Relaxed structures: Na2LiIrCl6

One point defect at a time was put into Na2LiIrCl6: Ir vacancy; Na interstitial; Cu interstitial. The perfect cell has 40 atoms. Its lattice was held, and the atoms relaxed.

Na2LiIrCl6 (R3), relaxed in r2SCAN:
{"group": "R3", "cell": {"a": 6.448, "c": 19.739}, "sites": [["Cl", "9b", 0.0396, 0.3571, 0.9086], ["Cl", "9b", 0.042, 0.6774, 0.7692], ["Ir", "3a", 0, 0, 0.1735], ["Li", "3a", 0, 0, 0.8291], ["Na", "3a", 0, 0, 0.5064], ["Na", "3a", 0, 0, 0.9995]]}

Na2LiIrCl6 (R3), relaxed in PBEsol:
{"group": "R3", "cell": {"a": 6.413, "c": 19.936}, "sites": [["Cl", "9b", 0.042, 0.3568, 0.907], ["Cl", "9b", 0.0441, 0.6781, 0.7702], ["Ir", "3a", 0, 0, 0.1732], ["Li", "3a", 0, 0, 0.8306], ["Na", "3a", 0, 0, 0.0001], ["Na", "3a", 0, 0, 0.5064]]}

Na2LiIrCl6 (R3), relaxed in r2SCAN+D3(BJ)-ATM:
{"group": "R3", "cell": {"a": 6.402, "c": 19.388}, "sites": [["Cl", "9b", 0.0369, 0.358, 0.9102], ["Cl", "9b", 0.0413, 0.6802, 0.768], ["Ir", "3a", 0, 0, 0.1736], ["Li", "3a", 0, 0, 0.8293], ["Na", "3a", 0, 0, 0.5054], ["Na", "3a", 0, 0, 0.9991]]}

A neutral Ir vacancy in Na2LiIrCl6 (R3), 40-atom cell, spin-polarized, relaxed in r2SCAN:
{"group": "R3", "cell": {"a": 12.896, "c": 19.739}, "sites": [["Cl", "9b", 0.0019, 0.8239, 0.9092], ["Cl", "9b", 0.0034, 0.6504, 0.107], ["Cl", "9b", 0.0038, 0.1911, 0.0639], ["Cl", "9b", 0.0231, 0.8311, 0.5877], ["Cl", "9b", 0.0248, 0.1911, 0.4473], ["Cl", "9b", 0.0412, 0.3514, 0.5832], ["Cl", "9b", 0.0849, 0.8924, 0.2323], ["Cl", "9b", 0.1779, 0.0234, 0.7764], ["Ir", "9b", 0.1647, 0.8225, 0.5153], ["Li", "3a", 0, 0, 0.8335], ["Li", "9b", 0.0191, 0.5038, 0.8043], ["Na", "3a", 0, 0, 0.0145], ["Na", "3a", 0, 0, 0.5211], ["Na", "9b", 0.1633, 0.3427, 0.3347], ["Na", "9b", 0.2015, 0.4115, 0.8471]]}

A neutral Ir vacancy in Na2LiIrCl6 (R3), 40-atom cell, spin-polarized, relaxed in PBEsol:
{"group": "R3", "cell": {"a": 12.826, "c": 19.936}, "sites": [["Cl", "9b", 0.0028, 0.6512, 0.1073], ["Cl", "9b", 0.0052, 0.828, 0.9067], ["Cl", "9b", 0.0087, 0.1964, 0.0639], ["Cl", "9b", 0.0201, 0.8236, 0.5854], ["Cl", "9b", 0.0267, 0.1912, 0.4494], ["Cl", "9b", 0.0442, 0.3536, 0.5823], ["Cl", "9b", 0.0866, 0.8951, 0.2314], ["Cl", "9b", 0.1784, 0.0254, 0.7768], ["Ir", "9b", 0.1632, 0.8194, 0.5146], ["Li", "3a", 0, 0, 0.8367], ["Li", "9b", 0.0149, 0.5005, 0.8068], ["Na", "3a", 0, 0, 0.0167], ["Na", "3a", 0, 0, 0.5244], ["Na", "9b", 0.157, 0.337, 0.3355], ["Na", "9b", 0.2017, 0.412, 0.8453]]}

A neutral Ir vacancy in Na2LiIrCl6 (R3), 40-atom cell, spin-polarized, relaxed in r2SCAN+D3(BJ)-ATM:
{"group": "R3", "cell": {"a": 12.804, "c": 19.388}, "sites": [["Cl", "9b", 0.0016, 0.1903, 0.0629], ["Cl", "9b", 0.0023, 0.8239, 0.9111], ["Cl", "9b", 0.0026, 0.6505, 0.1056], ["Cl", "9b", 0.0227, 0.8318, 0.589], ["Cl", "9b", 0.0235, 0.1901, 0.4458], ["Cl", "9b", 0.0399, 0.3505, 0.5848], ["Cl", "9b", 0.0837, 0.8934, 0.2322], ["Cl", "9b", 0.1766, 0.0212, 0.7758], ["Ir", "9b", 0.165, 0.8231, 0.5155], ["Li", "3a", 0, 0, 0.8341], ["Li", "9b", 0.019, 0.504, 0.8037], ["Na", "3a", 0, 0, 0.0131], ["Na", "3a", 0, 0, 0.5206], ["Na", "9b", 0.1633, 0.3425, 0.3347], ["Na", "9b", 0.2002, 0.4072, 0.8476]]}

A neutral Na interstitial in Na2LiIrCl6 (R3), 40-atom cell, spin-polarized, relaxed in r2SCAN:
{"group": "R3", "cell": {"a": 12.896, "c": 19.739}, "sites": [["Cl", "9b", 0.0049, 0.1509, 0.102], ["Cl", "9b", 0.0055, 0.8516, 0.2409], ["Cl", "9b", 0.0056, 0.3483, 0.2419], ["Cl", "9b", 0.0101, 0.8315, 0.5801], ["Cl", "9b", 0.0105, 0.1881, 0.4358], ["Cl", "9b", 0.0114, 0.6532, 0.1039], ["Cl", "9b", 0.1753, 0.6878, 0.5756], ["Cl", "9b", 0.1766, 0.0203, 0.7649], ["Ir", "3a", 0, 0, 0.1727], ["Ir", "9b", 0.0017, 0.4984, 0.1742], ["Li", "3a", 0, 0, 0.8383], ["Li", "9b", 0.0032, 0.4996, 0.8299], ["Na", "3a", 0, 0, 0.0001], ["Na", "3a", 0, 0, 0.4975], ["Na", "3a", 0, 0, 0.6692], ["Na", "9b", 0.0035, 0.5032, 0.5037], ["Na", "9b", 0.0117, 0.5058, 0.9999]]}

A neutral Na interstitial in Na2LiIrCl6 (R3), 40-atom cell, spin-polarized, relaxed in PBEsol:
{"group": "R3", "cell": {"a": 12.826, "c": 19.936}, "sites": [["Cl", "9b", 0.0058, 0.8522, 0.2393], ["Cl", "9b", 0.006, 0.1506, 0.1031], ["Cl", "9b", 0.0068, 0.3493, 0.2404], ["Cl", "9b", 0.0108, 0.1891, 0.437], ["Cl", "9b", 0.0112, 0.8309, 0.5787], ["Cl", "9b", 0.0128, 0.653, 0.1052], ["Cl", "9b", 0.1761, 0.689, 0.5741], ["Cl", "9b", 0.1781, 0.0236, 0.7661], ["Ir", "3a", 0, 0, 0.1725], ["Ir", "9b", 0.0021, 0.4986, 0.174], ["Li", "3a", 0, 0, 0.8383], ["Li", "9b", 0.0029, 0.4996, 0.8318], ["Na", "3a", 0, 0, 0.0003], ["Na", "3a", 0, 0, 0.4977], ["Na", "3a", 0, 0, 0.6684], ["Na", "9b", 0.0042, 0.5032, 0.5029], ["Na", "9b", 0.0141, 0.5075, 0.0004]]}

A neutral Na interstitial in Na2LiIrCl6 (R3), 40-atom cell, spin-polarized, relaxed in r2SCAN+D3(BJ)-ATM:
{"group": "R3", "cell": {"a": 12.804, "c": 19.388}, "sites": [["Cl", "9b", 0.0041, 0.8506, 0.2426], ["Cl", "9b", 0.0045, 0.3478, 0.2437], ["Cl", "9b", 0.0061, 0.1525, 0.101], ["Cl", "9b", 0.009, 0.188, 0.4345], ["Cl", "9b", 0.0092, 0.8315, 0.5805], ["Cl", "9b", 0.0112, 0.654, 0.1023], ["Cl", "9b", 0.1737, 0.6864, 0.5772], ["Cl", "9b", 0.1751, 0.0185, 0.7642], ["Ir", "3a", 0, 0, 0.1729], ["Ir", "9b", 0.0015, 0.4984, 0.1741], ["Li", "3a", 0, 0, 0.8385], ["Li", "9b", 0.0031, 0.5001, 0.8299], ["Na", "3a", 0, 0, 0.4961], ["Na", "3a", 0, 0, 0.6691], ["Na", "3a", 0, 0, 0.9998], ["Na", "9b", 0.0028, 0.5027, 0.5036], ["Na", "9b", 0.0102, 0.5047, 0.9996]]}

A neutral Cu interstitial in Na2LiIrCl6 (R3), 40-atom cell, spin-polarized, relaxed in r2SCAN:
{"group": "R3", "cell": {"a": 12.896, "c": 19.739}, "sites": [["Cl", "9b", 0.0029, 0.8512, 0.2555], ["Cl", "9b", 0.007, 0.3215, 0.5787], ["Cl", "9b", 0.0072, 0.6528, 0.1086], ["Cl", "9b", 0.0078, 0.1507, 0.1133], ["Cl", "9b", 0.0083, 0.8331, 0.5793], ["Cl", "9b", 0.0151, 0.187, 0.4367], ["Cl", "9b", 0.1735, 0.4915, 0.4402], ["Cl", "9b", 0.1749, 0.6915, 0.5827], ["Cu", "3a", 0, 0, 0.5774], ["Ir", "3a", 0, 0, 0.1849], ["Ir", "9b", 0.0022, 0.4994, 0.1777], ["Li", "3a", 0, 0, 0.8337], ["Li", "9b", 0.1674, 0.3433, 0.1648], ["Na", "3a", 0, 0, 0.0062], ["Na", "3a", 0, 0, 0.3621], ["Na", "9b", 0.0033, 0.5032, 0.5133], ["Na", "9b", 0.1723, 0.3495, 0.3398]]}

A neutral Cu interstitial in Na2LiIrCl6 (R3), 40-atom cell, spin-polarized, relaxed in PBEsol:
{"group": "R3", "cell": {"a": 12.826, "c": 19.936}, "sites": [["Cl", "9b", 0.0067, 0.6512, 0.1096], ["Cl", "9b", 0.0069, 0.3194, 0.5771], ["Cl", "9b", 0.0074, 0.1507, 0.1139], ["Cl", "9b", 0.0074, 0.8529, 0.2548], ["Cl", "9b", 0.0099, 0.8344, 0.5759], ["Cl", "9b", 0.0157, 0.188, 0.4376], ["Cl", "9b", 0.1742, 0.4899, 0.4431], ["Cl", "9b", 0.176, 0.6934, 0.5816], ["Cu", "3a", 0, 0, 0.5719], ["Ir", "3a", 0, 0, 0.1851], ["Ir", "9b", 0.0029, 0.4997, 0.1774], ["Li", "3a", 0, 0, 0.8379], ["Li", "9b", 0.1651, 0.3395, 0.1652], ["Na", "3a", 0, 0, 0.0085], ["Na", "3a", 0, 0, 0.3607], ["Na", "9b", 0.0013, 0.5028, 0.5146], ["Na", "9b", 0.1736, 0.3522, 0.34]]}

A neutral Cu interstitial in Na2LiIrCl6 (R3), 40-atom cell, spin-polarized, relaxed in r2SCAN+D3(BJ)-ATM:
{"group": "R3", "cell": {"a": 12.804, "c": 19.388}, "sites": [["Cl", "9b", 0.0024, 0.8501, 0.2554], ["Cl", "9b", 0.0081, 0.324, 0.5807], ["Cl", "9b", 0.0083, 0.8323, 0.5814], ["Cl", "9b", 0.0084, 0.6544, 0.107], ["Cl", "9b", 0.0085, 0.1522, 0.1112], ["Cl", "9b", 0.0132, 0.1861, 0.4368], ["Cl", "9b", 0.1734, 0.6893, 0.584], ["Cl", "9b", 0.1737, 0.0151, 0.7721], ["Cu", "3a", 0, 0, 0.5803], ["Ir", "3a", 0, 0, 0.1838], ["Ir", "9b", 0.0016, 0.4993, 0.1779], ["Li", "3a", 0, 0, 0.8339], ["Li", "9b", 0.1676, 0.3422, 0.1656], ["Na", "3a", 0, 0, 0.0053], ["Na", "3a", 0, 0, 0.3624], ["Na", "9b", 0.0034, 0.5031, 0.5118], ["Na", "9b", 0.1708, 0.3468, 0.3396]]}
